Ti2V4Pd3 (Fmm2)

This crystal was built from Ti2Pd (I4/mmm) by replacing 66.7% of the Ti by V in an ordered pattern.

The geometry is from r2SCAN (our DFT code, 500 eV cutoff) under symmetry constraints. Single-point runs followed with the hybrid HSE06 (our DFT code). Values from PBEsol (our DFT code) and the machine-learned potential MACE-MPA-0 follow a separate relaxation.

Computing times, on virtual CPUs of a shared Intel Xeon server
Method | k-points | One run
r2SCAN (our DFT code) | 8×8×8 | 2.9 min on 2 CPUs
r2SCAN (VASP) | 8×8×8 | not given
PBEsol (our DFT code) | 8×8×8 | 2.5 min on 1 CPU
r2SCAN+SOC (our DFT code) | 8×8×8 | 7 min on 2 CPUs
HSE06 (our DFT code) | 8×8×8 | 3.4 min on 12 CPUs
HSEsol (our DFT code) | 8×8×8 | 3.1 min on 12 CPUs
MACE-MPA-0 | n/a | under 1 s on 1 CPU
One run is the wall time to compute the 9-atom cell from scratch, at fixed geometry with those k-points, plus any analysis of its bands, orbitals and charges, which differs between methods.

HSE06 tends to make a metal's bands too wide and its moments too large, so a GGA is often nearer to measurement. The density of states is a broadened average over interpolated bands, and can be 20% or more from the value at the Fermi level itself.

The crystal is orthorhombic, Fmm2 (No. 42), with a = 4.358 Å, b = 13.065 Å, c = 9.219 Å. Its sites are V 8c (0, 0.3358, 0.339), 4a (0, 0, 0.341), 4a (0, 0, 0.979); Ti 8c (0, 0.1683, 0.500); Pd 8c (0, 0.1573, 0.170), 4a (0, 0, 0.664).

Method | Formation energy (eV/atom) | Volume per atom (Å³) | Bulk modulus (GPa) | Density of states within 0.4 eV of E_F (states/eV per atom)
r2SCAN | −0.154 | 14.58 | n/a | 1.32
HSE06 | n/a | n/a | n/a | 0.88
PBEsol | −0.160 | 14.27 | n/a | 1.38
MACE-MPA-0 | −0.163 | 14.87 | 141 | n/a

It has no band gap in r2SCAN, and the states at the Fermi level are mainly V d. It has none in HSE06 or HSEsol either.

At 0 K, MACE-MPA-0 finds no imaginary vibration in a supercell of 72 atoms. Its r2SCAN energy of mixing from Ti2Pd and V2Pd in the I4/mmm structure is +24 meV/atom.